Cr2SeTe (Pmn21)

The starting structure is that of CrTe (P6_3/mmc), with 1/2 of the Te replaced by Se in one ordered arrangement.

VASP relaxed the cell in PBEsol, with PBE PAW potentials (Cr_pv, Se, Te), a 500 eV cutoff, Gaussian smearing of 0.1 eV. A copy was also relaxed with the machine-learned potential MACE-MPA-0.

Computing times, on virtual CPUs of a shared server
Method | k-points | One run
PBEsol (VASP) | 10×6×6 | 3 min on 12 CPUs
MACE-MPA-0 | n/a | under 1 s on 1 CPU
One run is the wall time to compute the 8-atom cell from scratch, at fixed geometry with those k-points, plus any analysis of its bands, orbitals and charges, which differs between methods.

To within 0.02 Å, the relaxed crystal has the higher symmetry Amm2. In a test of crystals so near a higher symmetry, about one in twenty had stopped over 1 meV per atom short of its minimum. The density of states is a broadened average over interpolated bands, and can be 20% or more from the value at the Fermi level itself. Bulk Cr2SeTe was computed with one antiparallel order, which can lower its symmetry. At its relaxed geometry under PBEsol, the parallel order ends about 70 meV per magnetic atom higher, and no other order was tried.

The crystal is orthorhombic (Pmn21). Its primitive cell in fractional coordinates:
a, b, c = 3.881, 6.048, 6.581 Å; α, β, γ = 90°, 90°, 90°
Cr 0 0.2254 0.9994
Cr 0 0.7745 0.9997
Cr 0.5 0.2255 0.4997
Cr 0.5 0.7746 0.4994
Se 0.5 0.9999 0.8343
Se 0 0.0001 0.3343
Te 0 0.5001 0.6666
Te 0.5 0.4999 0.1666

Formation energy (eV/atom): PBEsol gives −0.075, MACE-MPA-0 gives −0.150
Volume per atom (Å³): PBEsol gives 19.31, MACE-MPA-0 gives 21.35
Bulk modulus (GPa): MACE-MPA-0 gives 52
Density of states at E_F (states/eV per atom): PBEsol gives 0.68

It has no band gap in PBEsol, and the states at the Fermi level are mainly Cr d.

A sample of this composition has been made, with a cell that fits P63/mmc (Lotgering et al., 1957).

At 0 K, MACE-MPA-0 finds no imaginary vibration in a supercell of 64 atoms.